Relaxed structures: ScHf2NbO8

One point defect at a time was put into ScHf2NbO8: O vacancy (3-fold site); Hf vacancy (4-fold site); Sc-on-Hf antisite (8-fold site). The perfect cell has 24 atoms. Its lattice was held, and the atoms relaxed.

ScHf2NbO8 (I-4), relaxed in r2SCAN:
{"group": "I-4", "cell": {"a": 5.037, "c": 10.388}, "sites": [["Hf", "2b", 0, 0, 0.5], ["Hf", "2d", 0, 0.5, 0.75], ["Nb", "2c", 0, 0.5, 0.25], ["O", "8g", 0.2133, 0.7185, 0.5982], ["O", "8g", 0.2249, 0.7281, 0.3438], ["Sc", "2a", 0, 0, 0]]}

ScHf2NbO8 (I-4), relaxed in r2SCAN+D3(BJ)-ATM:
{"group": "I-4", "cell": {"a": 5.029, "c": 10.359}, "sites": [["Hf", "2b", 0, 0, 0.5], ["Hf", "2d", 0, 0.5, 0.75], ["Nb", "2c", 0, 0.5, 0.25], ["O", "8g", 0.214, 0.7189, 0.5986], ["O", "8g", 0.2249, 0.7283, 0.3443], ["Sc", "2a", 0, 0, 0]]}

A neutral O vacancy (3-fold site) in ScHf2NbO8 (I-4), 24-atom cell, spin-polarized, relaxed in r2SCAN:
23
Lattice="-2.5186 -2.5186 -5.1942 2.5186 2.5186 -5.1942 5.0372 -5.0372 0" pbc="T T T"
Sc 2.408 -2.497 -10.245
O 3.752 -3.971 -8.843
O 1.37 -1.264 -8.677
Nb 2.447 -4.827 -7.586
O 3.808 -6.18 -6.858
O 1.376 1.14 -6.841
O 1.402 -3.376 -6.62
O 3.115 -1.134 -6.383
O 3.925 -3.61 -6.33
Sc 5.006 -4.937 -5.179
Hf 2.675 -2.67 -5.007
O 3.635 -6.211 -4.252
O 1.538 1.057 -4.34
O 1.392 -3.943 -3.958
O 1.178 -1.362 -3.969
O 3.746 -1.282 -3.904
O 3.987 -3.773 -3.67
Hf 2.388 -0.047 -2.775
Hf 2.631 -5.213 -2.732
Nb 0.166 -2.545 -2.645
O 1.375 -1.147 -1.181
O 3.58 -3.78 -1.127
Hf 4.963 -5 -0.123

A neutral O vacancy (3-fold site) in ScHf2NbO8 (I-4), 24-atom cell, spin-polarized, relaxed in PBEsol (doubtful):
23
Lattice="-2.5098 -2.5098 -5.161 2.5098 2.5098 -5.161 5.0196 -5.0196 0" pbc="T T T"
Sc 2.459 -2.477 -10.231
O 3.775 -3.99 -8.862
O 1.36 -1.202 -8.522
Nb 2.395 -4.798 -7.534
O 3.789 -6.166 -6.79
O 1.317 1.043 -6.805
O 1.323 -3.328 -6.472
O 3.156 -1.121 -6.362
O 3.892 -3.579 -6.345
Sc 4.986 -4.899 -5.179
Hf 2.68 -2.647 -4.966
O 1.574 1.014 -4.341
O 3.693 -6.225 -4.208
O 1.371 -3.903 -3.869
O 1.202 -1.386 -3.878
O 3.771 -1.212 -3.89
O 3.973 -3.761 -3.699
Hf 2.606 -5.218 -2.755
Hf 2.376 -0.041 -2.712
Nb 0.144 -2.525 -2.615
O 3.55 -3.797 -1.174
O 1.315 -1.176 -1.187
Hf 4.94 -4.944 -0.119

A neutral O vacancy (3-fold site) in ScHf2NbO8 (I-4), 24-atom cell, spin-polarized, relaxed in r2SCAN+D3(BJ)-ATM:
23
Lattice="-2.5144 -2.5144 -5.1795 2.5144 2.5144 -5.1795 5.0288 -5.0288 0" pbc="T T T"
Sc 2.408 -2.493 -10.222
O 3.75 -3.964 -8.822
O 1.36 -1.255 -8.669
Nb 2.445 -4.823 -7.565
O 3.816 -6.164 -6.827
O 1.369 1.13 -6.811
O 1.396 -3.375 -6.599
O 3.112 -1.131 -6.368
O 3.916 -3.6 -6.317
Sc 4.996 -4.932 -5.173
Hf 2.669 -2.665 -4.991
O 1.52 1.059 -4.315
O 3.637 -6.201 -4.229
O 1.179 -1.36 -3.967
O 1.385 -3.938 -3.945
O 3.745 -1.277 -3.892
O 3.977 -3.765 -3.66
Hf 2.383 -0.048 -2.767
Hf 2.627 -5.2 -2.717
Nb 0.163 -2.537 -2.643
O 1.368 -1.148 -1.185
O 3.581 -3.776 -1.126
Hf 4.958 -4.997 -0.107

A neutral Hf vacancy (4-fold site) in ScHf2NbO8 (I-4), 24-atom cell, spin-polarized, relaxed in r2SCAN:
23
Lattice="-2.5186 -2.5186 -5.1942 2.5186 2.5186 -5.1942 5.0372 -5.0372 0" pbc="T T T"
Sc 2.519 -2.519 -10.273
O 3.575 -3.811 -8.76
O 1.462 -1.227 -8.76
Nb 2.591 -5.079 -7.791
Hf 0.068 -2.521 -7.789
Hf 4.97 -2.516 -7.789
Nb 2.446 0.042 -7.791
O 3.822 -6.099 -6.831
O 1.33 -4.014 -6.813
O 3.707 -1.023 -6.813
O 1.215 1.061 -6.831
O 3.87 -3.545 -6.234
O 1.167 -1.492 -6.234
Sc 0 0 -5.36
Hf 2.519 -2.519 -5.16
O 1.479 -3.905 -4.155
O 3.558 -1.132 -4.155
O 3.682 -6.087 -4.083
O 1.355 1.05 -4.083
O 3.947 -3.722 -3.571
O 1.09 -1.315 -3.571
O 3.604 -3.903 -1.103
O 1.433 -1.134 -1.103

A neutral Hf vacancy (4-fold site) in ScHf2NbO8 (I-4), 24-atom cell, spin-polarized, relaxed in PBEsol:
23
Lattice="-2.5098 -2.5098 -5.161 2.5098 2.5098 -5.161 5.0196 -5.0196 0" pbc="T T T"
Sc 2.51 -2.51 -10.309
O 3.542 -3.863 -8.685
O 1.477 -1.157 -8.685
Hf 0.025 -2.479 -7.782
Hf 4.995 -2.541 -7.782
Nb 2.67 -5.198 -7.655
Nb 2.35 0.178 -7.655
O 1.416 -3.825 -6.897
O 3.604 -1.194 -6.897
O 3.777 -6.199 -6.538
O 1.243 1.18 -6.538
O 3.862 -3.664 -6.221
O 1.158 -1.355 -6.221
Hf 2.51 -2.51 -5.208
Sc 0 0 -5.178
O 1.548 -4.072 -4.32
O 3.471 -0.947 -4.32
O 3.864 -6.044 -3.808
O 1.155 1.025 -3.808
O 3.752 -3.449 -3.584
O 1.268 -1.571 -3.584
O 3.613 -3.774 -1.256
O 1.407 -1.246 -1.256

A neutral Hf vacancy (4-fold site) in ScHf2NbO8 (I-4), 24-atom cell, spin-polarized, relaxed in r2SCAN+D3(BJ)-ATM:
23
Lattice="-2.5144 -2.5144 -5.1795 2.5144 2.5144 -5.1795 5.0288 -5.0288 0" pbc="T T T"
Sc 2.514 -2.514 -10.247
O 3.571 -3.803 -8.74
O 1.458 -1.226 -8.74
Nb 2.589 -5.068 -7.768
Hf 0.064 -2.516 -7.768
Hf 4.965 -2.513 -7.768
Nb 2.44 0.039 -7.768
O 3.815 -6.091 -6.807
O 1.322 -4.009 -6.789
O 3.706 -1.02 -6.789
O 1.214 1.063 -6.807
O 3.859 -3.545 -6.221
O 1.17 -1.484 -6.221
Sc 0 0 -5.339
Hf 2.514 -2.514 -5.147
O 3.673 -6.086 -4.072
O 1.475 -3.894 -4.139
O 3.554 -1.135 -4.139
O 1.356 1.058 -4.072
O 3.947 -3.722 -3.565
O 1.082 -1.307 -3.565
O 3.604 -3.898 -1.099
O 1.425 -1.13 -1.099

A neutral Sc-on-Hf antisite (8-fold site) in ScHf2NbO8 (I-4), 24-atom cell, spin-polarized, relaxed in r2SCAN:
24
Lattice="-2.5186 -2.5186 -5.1942 2.5186 2.5186 -5.1942 5.0372 -5.0372 0" pbc="T T T"
O 1.397 -1.098 -8.826
O 3.675 -3.898 -8.732
Nb 2.519 -5.037 -7.774
Hf 5.037 -2.519 -7.781
O 3.628 -6.172 -6.775
O 1.41 -3.902 -6.775
O 3.657 -1.16 -6.83
O 1.381 1.16 -6.83
O 3.958 -3.577 -6.182
O 1.141 -1.399 -6.244
Hf 2.499 -2.497 -5.197
Sc 0.02 -0.015 -5.194
Sc 5.017 0.015 -5.194
O 3.577 -6.119 -4.175
O 1.46 -3.955 -4.175
O 3.618 -1.124 -4.181
O 1.42 1.124 -4.181
O 1.122 -1.42 -3.632
O 3.881 -3.658 -3.538
Nb 0 -2.519 -2.599
Sc 2.519 0 -2.61
O 3.598 -3.979 -0.988
O 1.378 -1.12 -1.05
Hf 0.019 -0.022 -0.003

A neutral Sc-on-Hf antisite (8-fold site) in ScHf2NbO8 (I-4), 24-atom cell, spin-polarized, relaxed in PBEsol:
24
Lattice="-2.5098 -2.5098 -5.161 2.5098 2.5098 -5.161 5.0196 -5.0196 0" pbc="T T T"
O 1.38 -1.098 -8.779
O 3.67 -3.889 -8.696
Nb 2.51 -5.02 -7.725
Hf 5.02 -2.51 -7.731
O 3.638 -1.16 -6.769
O 1.381 1.16 -6.769
O 3.615 -6.16 -6.722
O 1.404 -3.88 -6.722
O 3.939 -3.579 -6.159
O 1.137 -1.386 -6.215
Hf 2.493 -2.49 -5.162
Sc 0.019 -0.014 -5.161
Sc 5 0.014 -5.161
Hf 2.526 2.49 -5.162
O 3.582 -6.106 -4.133
O 1.437 -3.934 -4.133
O 3.618 -1.124 -4.14
O 1.401 1.124 -4.14
O 1.13 -1.412 -3.618
O 3.859 -3.64 -3.535
Nb 0 -2.51 -2.588
Sc 2.51 0 -2.592
O 1.373 -1.124 -1.054
O 3.591 -3.951 -0.998

A neutral Sc-on-Hf antisite (8-fold site) in ScHf2NbO8 (I-4), 24-atom cell, spin-polarized, relaxed in r2SCAN+D3(BJ)-ATM:
24
Lattice="-2.5144 -2.5144 -5.1795 2.5144 2.5144 -5.1795 5.0288 -5.0288 0" pbc="T T T"
O 1.393 -1.098 -8.806
O 3.669 -3.891 -8.714
Nb 2.514 -5.029 -7.754
Hf 5.029 -2.514 -7.759
O 3.622 -6.162 -6.751
O 1.407 -3.895 -6.751
O 3.65 -1.158 -6.804
O 1.378 1.158 -6.804
O 3.95 -3.574 -6.169
O 1.14 -1.394 -6.232
Hf 2.495 -2.492 -5.182
Sc 0.02 -0.015 -5.179
Sc 5.009 0.015 -5.179
O 3.575 -6.112 -4.158
O 1.454 -3.946 -4.158
O 3.615 -1.124 -4.164
O 1.414 1.124 -4.164
O 1.121 -1.416 -3.626
O 3.874 -3.652 -3.534
Nb 0 -2.514 -2.592
Sc 2.514 0 -2.602
O 1.375 -1.12 -1.052
O 3.593 -3.969 -0.99
Hf 0.019 -0.022 -0.003
